Au2P2SeS3 (Cm)

Au2P2SeS3 was modelled from AuPS2 (Pm) by replacing 25% of the S by Se in an ordered pattern.

Our DFT code relaxed the cell in r2SCAN+D3(BJ), with our DFT code's soft PAW datasets, plane waves to 500 eV, Gaussian smearing of 0.1 eV. That geometry also served for the hybrid HSE06+D3(BJ) (VASP) and MS-B86bl (VASP). A copy was also relaxed with rVV10 (our DFT code).

Computing times, on virtual CPUs of a shared AMD EPYC server
Method | k-points | One run
r2SCAN+D3(BJ) (our DFT code) | 7×7×7 | 2.5 min on 1 CPU
rVV10 (our DFT code) | 7×7×7 | 1.7 min on 1 CPU
MS-B86bl (VASP) | 7×7×7 | not given
HSE06+D3(BJ) (VASP) | 6×6×6 | not given
One run is the wall time to compute the 8-atom cell from scratch, at fixed geometry with those k-points, plus any analysis of its bands, orbitals and charges, which differs between methods. HSE06+D3(BJ) (VASP) takes its exact exchange from every second k-point along each axis.

The formation energy's elemental references include orthorhombic P and the S8 molecule. MS-B86bl is a meta-GGA “made simple”, meant for molecules on metals. MS-B86bl typically makes a semiconductor's gap 0.8 eV too narrow. The density of states is a broadened average over interpolated bands, and can be 20% or more from the value at the Fermi level itself.

The crystal is monoclinic, Cm (No. 8), with a = 10.648 Å, b = 6.492 Å, c = 6.100 Å, β = 121.7°. Its sites are P 2a (0.7382, 0, 0.344), 2a (0.2345, 0, 0.335); Se 2a (0.2342, 0, 0.689); S 2a (0.7471, 0, 0.680), 4b (0.3705, 0.249, 0.335); Au 2a (0.9995, 0, 0.994), 2a (0.5007, 0, 0.010).

At 0 K, r2SCAN+D3(BJ) finds no imaginary vibration at the zone centre, though rVV10 finds it unstable, with imaginary vibration at the zone centre (down to 68i cm⁻¹).

Property | Method and value
Band gap (eV) | r2SCAN+D3(BJ) gives 0.30, HSE06+D3(BJ) gives 0.89, rVV10 gives 0.00, MS-B86bl gives 0.38
Formation energy (eV/atom) | r2SCAN+D3(BJ) gives −0.147, rVV10 gives −0.117
Volume per atom (Å³) | r2SCAN+D3(BJ) gives 22.41, rVV10 gives 23.32
Density of states within 0.4 eV of E_F (states/eV per atom) | rVV10 gives 0.14

In r2SCAN+D3(BJ) the gap is indirect; the valence edge is mainly Se p and S p; the conduction edge is mainly S p, P p and P s.